Relaxed structures: Sc4Zr

In Sc4Zr, every Sc atom was replaced by Ti, Y or Hf. Each began in the structure of Sc4Zr, and the atoms and the lattice relaxed within its symmetry.

Sc4Zr (I4/m), relaxed in BEEF-vdW (VASP):
{"group": "I4/m", "cell": {"a": 7.253, "c": 4.55}, "sites": [["Sc", "8h", 0.102, 0.7061, 0.5], ["Zr", "2a", 0, 0, 0]]}

Sc4Zr (I4/m), relaxed in rev-vdW-DF2 (VASP):
{"group": "I4/m", "cell": {"a": 7.193, "c": 4.51}, "sites": [["Sc", "8h", 0.102, 0.7061, 0.5], ["Zr", "2a", 0, 0, 0]]}

Sc4Zr (I4/m), relaxed in r2SCAN+D3(BJ)+SOC (our DFT code):
{"group": "I4/m", "cell": {"a": 7.23, "c": 4.558}, "sites": [["Sc", "8h", 0.1026, 0.7066, 0.5], ["Zr", "2a", 0, 0, 0]]}

Sc4Zr (I4/m), relaxed in HSE06 (our DFT code):
{"group": "I4/m", "cell": {"a": 7.309, "c": 4.634}, "sites": [["Sc", "8h", 0.1043, 0.7085, 0.5], ["Zr", "2a", 0, 0, 0]]}

Sc4Zr (I4/m), relaxed in HISS (our DFT code):
{"group": "I4/m", "cell": {"a": 7.314, "c": 4.689}, "sites": [["Sc", "8h", 0.1052, 0.7084, 0.5], ["Zr", "2a", 0, 0, 0]]}

Sc4Zr (I4/m), relaxed in LDA (SIESTA):
{"group": "I4/m", "cell": {"a": 7.059, "c": 4.435}, "sites": [["Sc", "8h", 0.1019, 0.7052, 0.5], ["Zr", "2a", 0, 0, 0]]}

Ti4Zr (I4/m), relaxed in BEEF-vdW (VASP):
{"group": "I4/m", "cell": {"a": 6.643, "c": 4.181}, "sites": [["Ti", "8h", 0.0925, 0.6922, 0.5], ["Zr", "2a", 0, 0, 0]]}

Ti4Zr (I4/m), relaxed in rev-vdW-DF2 (VASP):
{"group": "I4/m", "cell": {"a": 6.594, "c": 4.147}, "sites": [["Ti", "8h", 0.0925, 0.6921, 0.5], ["Zr", "2a", 0, 0, 0]]}

Ti4Zr (I4/m), relaxed in r2SCAN+D3(BJ)+SOC (our DFT code):
{"group": "I4/m", "cell": {"a": 6.602, "c": 4.143}, "sites": [["Ti", "8h", 0.0933, 0.6921, 0.5], ["Zr", "2a", 0, 0, 0]]}

Ti4Zr (I4/m), relaxed in HSE06 (our DFT code):
{"group": "I4/m", "cell": {"a": 6.656, "c": 4.166}, "sites": [["Ti", "8h", 0.0924, 0.6899, 0.5], ["Zr", "2a", 0, 0, 0]]}

Ti4Zr (I4/m), relaxed in HISS (our DFT code):
{"group": "I4/m", "cell": {"a": 6.659, "c": 4.173}, "sites": [["Ti", "8h", 0.0916, 0.6901, 0.5], ["Zr", "2a", 0, 0, 0]]}

Y4Zr (I4/m), relaxed in r2SCAN (our DFT code):
{"group": "I4/m", "cell": {"a": 7.892, "c": 4.91}, "sites": [["Y", "8h", 0.1038, 0.7086, 0.5], ["Zr", "2a", 0, 0, 0]]}

Y4Zr (I4/m), relaxed in PBEsol (our DFT code):
{"group": "I4/m", "cell": {"a": 7.703, "c": 4.816}, "sites": [["Y", "8h", 0.103, 0.7074, 0.5], ["Zr", "2a", 0, 0, 0]]}

Y4Zr (I4/m), relaxed in BEEF-vdW (VASP):
{"group": "I4/m", "cell": {"a": 7.824, "c": 4.89}, "sites": [["Y", "8h", 0.103, 0.7072, 0.5], ["Zr", "2a", 0, 0, 0]]}

Y4Zr (I4/m), relaxed in rev-vdW-DF2 (VASP):
{"group": "I4/m", "cell": {"a": 7.739, "c": 4.84}, "sites": [["Y", "8h", 0.103, 0.7072, 0.5], ["Zr", "2a", 0, 0, 0]]}

Y4Zr (I4/m), relaxed in r2SCAN+D3(BJ)+SOC (our DFT code):
{"group": "I4/m", "cell": {"a": 7.823, "c": 4.886}, "sites": [["Y", "8h", 0.104, 0.7081, 0.5], ["Zr", "2a", 0, 0, 0]]}

Y4Zr (I4/m), relaxed in HSE06 (our DFT code):
{"group": "I4/m", "cell": {"a": 7.919, "c": 4.934}, "sites": [["Y", "8h", 0.1045, 0.7102, 0.5], ["Zr", "2a", 0, 0, 0]]}

Y4Zr (I4/m), relaxed in HISS (our DFT code):
{"group": "I4/m", "cell": {"a": 7.982, "c": 4.981}, "sites": [["Y", "8h", 0.1051, 0.7105, 0.5], ["Zr", "2a", 0, 0, 0]]}

Hf4Zr (I4/m), relaxed in PBEsol (our DFT code):
{"group": "I4/m", "cell": {"a": 7.01, "c": 4.419}, "sites": [["Hf", "8h", 0.0988, 0.6978, 0.5], ["Zr", "2a", 0, 0, 0]]}

Hf4Zr (I4/m), relaxed in BEEF-vdW (VASP):
{"group": "I4/m", "cell": {"a": 7.112, "c": 4.483}, "sites": [["Hf", "8h", 0.0988, 0.6975, 0.5], ["Zr", "2a", 0, 0, 0]]}

Hf4Zr (I4/m), relaxed in rev-vdW-DF2 (VASP):
{"group": "I4/m", "cell": {"a": 7.041, "c": 4.442}, "sites": [["Hf", "8h", 0.0988, 0.6977, 0.5], ["Zr", "2a", 0, 0, 0]]}

Hf4Zr (I4/m), relaxed in r2SCAN+D3(BJ)+SOC (our DFT code):
{"group": "I4/m", "cell": {"a": 7.063, "c": 4.454}, "sites": [["Hf", "8h", 0.0989, 0.6973, 0.5], ["Zr", "2a", 0, 0, 0]]}

Hf4Zr (I4/m), relaxed in HSE06 (our DFT code):
{"group": "I4/m", "cell": {"a": 7.146, "c": 4.514}, "sites": [["Hf", "8h", 0.0987, 0.6967, 0.5], ["Zr", "2a", 0, 0, 0]]}

Hf4Zr (I4/m), relaxed in HISS (our DFT code):
{"group": "I4/m", "cell": {"a": 7.167, "c": 4.525}, "sites": [["Hf", "8h", 0.0983, 0.6965, 0.5], ["Zr", "2a", 0, 0, 0]]}

Hf4Zr (I4/m), relaxed in LDA (SIESTA):
{"group": "I4/m", "cell": {"a": 6.912, "c": 4.37}, "sites": [["Hf", "8h", 0.0984, 0.698, 0.5], ["Zr", "2a", 0, 0, 0]]}

Hf4Zr (I4/m), held on the lattice of Sc4Zr, relaxed in r2SCAN (our DFT code):
{"group": "I4/m", "cell": {"a": 7.296, "c": 4.584}, "sites": [["Hf", "8h", 0.0984, 0.6961, 0.5], ["Zr", "2a", 0, 0, 0]]}

Hf4Zr (I4/m), held on the lattice of Sc4Zr, relaxed in PBEsol (our DFT code):
{"group": "I4/m", "cell": {"a": 7.164, "c": 4.492}, "sites": [["Hf", "8h", 0.0986, 0.697, 0.5], ["Zr", "2a", 0, 0, 0]]}

Hf4Zr (I4/m), held on the lattice of Sc4Zr, relaxed in BEEF-vdW (VASP):
{"group": "I4/m", "cell": {"a": 7.253, "c": 4.55}, "sites": [["Hf", "8h", 0.0986, 0.6967, 0.5], ["Zr", "2a", 0, 0, 0]]}

Hf4Zr (I4/m), held on the lattice of Sc4Zr, relaxed in rev-vdW-DF2 (VASP):
{"group": "I4/m", "cell": {"a": 7.193, "c": 4.51}, "sites": [["Hf", "8h", 0.0985, 0.6968, 0.5], ["Zr", "2a", 0, 0, 0]]}

Hf4Zr (I4/m), held on the lattice of Sc4Zr, relaxed in r2SCAN+D3(BJ)+SOC (our DFT code):
{"group": "I4/m", "cell": {"a": 7.23, "c": 4.558}, "sites": [["Hf", "8h", 0.0987, 0.6964, 0.5], ["Zr", "2a", 0, 0, 0]]}

Hf4Zr (I4/m), held on the lattice of Sc4Zr, relaxed in HSE06 (our DFT code):
{"group": "I4/m", "cell": {"a": 7.31, "c": 4.634}, "sites": [["Hf", "8h", 0.0981, 0.6957, 0.5], ["Zr", "2a", 0, 0, 0]]}

Hf4Zr (I4/m), held on the lattice of Sc4Zr, relaxed in HISS (our DFT code):
{"group": "I4/m", "cell": {"a": 7.314, "c": 4.69}, "sites": [["Hf", "8h", 0.098, 0.6954, 0.5], ["Zr", "2a", 0, 0, 0]]}
